Relaxed structures: PtPd9Au2

One point defect at a time was put into PtPd9Au2: Pd vacancy (site 1 of 4); Pd vacancy (site 3 of 4); Au vacancy. The perfect cell has 24 atoms. Its lattice was held, and the atoms relaxed.

A neutral Pd vacancy (site 1 of 4) in PtPd9Au2 (P4/mmm), 24-atom cell, relaxed in r2SCAN:
{"group": "I4/mmm", "cell": {"a": 5.592, "c": 23.567}, "sites": [["Au", "8g", 0, 0.5, 0.1639], ["Pd", "2b", 0, 0, 0.5], ["Pd", "4e", 0, 0, 0.1645], ["Pd", "4e", 0, 0, 0.335], ["Pd", "8f", 0.25, 0.25, 0.25], ["Pd", "16m", 0.2463, 0.2463, 0.0781], ["Pt", "4c", 0, 0.5, 0]]}

A neutral Pd vacancy (site 1 of 4) in PtPd9Au2 (P4/mmm), 24-atom cell, relaxed in PBEsol:
{"group": "I4/mmm", "cell": {"a": 5.546, "c": 23.355}, "sites": [["Au", "8g", 0, 0.5, 0.1642], ["Pd", "2b", 0, 0, 0.5], ["Pd", "4e", 0, 0, 0.1648], ["Pd", "4e", 0, 0, 0.3349], ["Pd", "8f", 0.25, 0.25, 0.25], ["Pd", "16m", 0.2464, 0.2464, 0.0786], ["Pt", "4c", 0, 0.5, 0]]}

A neutral Pd vacancy (site 3 of 4) in PtPd9Au2 (P4/mmm), 24-atom cell, relaxed in r2SCAN:
{"group": "I4mm", "cell": {"a": 5.592, "c": 23.567}, "sites": [["Au", "4b", 0, 0.5, 0.1655], ["Au", "4b", 0, 0.5, 0.3336], ["Pd", "2a", 0, 0, 0.0008], ["Pd", "2a", 0, 0, 0.3331], ["Pd", "2a", 0, 0, 0.5001], ["Pd", "2a", 0, 0, 0.666], ["Pd", "2a", 0, 0, 0.8338], ["Pd", "8c", 0.2478, 0.2478, 0.2485], ["Pd", "8c", 0.248, 0.248, 0.0827], ["Pd", "8c", 0.2499, 0.2499, 0.4187], ["Pt", "4b", 0, 0.5, 0.001]]}

A neutral Pd vacancy (site 3 of 4) in PtPd9Au2 (P4/mmm), 24-atom cell, relaxed in PBEsol:
{"group": "I4mm", "cell": {"a": 5.546, "c": 23.355}, "sites": [["Au", "4b", 0, 0.5, 0.1657], ["Au", "4b", 0, 0.5, 0.3334], ["Pd", "2a", 0, 0, 0.0008], ["Pd", "2a", 0, 0, 0.333], ["Pd", "2a", 0, 0, 0.5002], ["Pd", "2a", 0, 0, 0.6662], ["Pd", "2a", 0, 0, 0.8337], ["Pd", "8c", 0.2478, 0.2478, 0.2485], ["Pd", "8c", 0.2481, 0.2481, 0.083], ["Pd", "8c", 0.2499, 0.2499, 0.4185], ["Pt", "4b", 0, 0.5, 0.001]]}

A neutral Au vacancy in PtPd9Au2 (P4/mmm), 24-atom cell, relaxed in r2SCAN:
{"group": "I4mm", "cell": {"a": 5.592, "c": 23.567}, "sites": [["Au", "2a", 0, 0, 0.1658], ["Au", "2a", 0, 0, 0.333], ["Au", "2a", 0, 0, 0.8331], ["Pd", "4b", 0, 0.5, 0.002], ["Pd", "4b", 0, 0.5, 0.1658], ["Pd", "4b", 0, 0.5, 0.3321], ["Pd", "8c", 0.2461, 0.2461, 0.7471], ["Pd", "8c", 0.2464, 0.2464, 0.5843], ["Pd", "8c", 0.25, 0.25, 0.4187], ["Pt", "2a", 0, 0, 0.0008], ["Pt", "2a", 0, 0, 0.5015]]}

A neutral Au vacancy in PtPd9Au2 (P4/mmm), 24-atom cell, relaxed in PBEsol:
{"group": "I4mm", "cell": {"a": 5.546, "c": 23.355}, "sites": [["Au", "2a", 0, 0, 0.1659], ["Au", "2a", 0, 0, 0.3329], ["Au", "2a", 0, 0, 0.833], ["Pd", "4b", 0, 0.5, 0.0019], ["Pd", "4b", 0, 0.5, 0.1659], ["Pd", "4b", 0, 0.5, 0.3321], ["Pd", "8c", 0.2462, 0.2462, 0.7472], ["Pd", "8c", 0.2464, 0.2464, 0.5844], ["Pd", "8c", 0.25, 0.25, 0.9185], ["Pt", "2a", 0, 0, 0.0009], ["Pt", "2a", 0, 0, 0.5015]]}
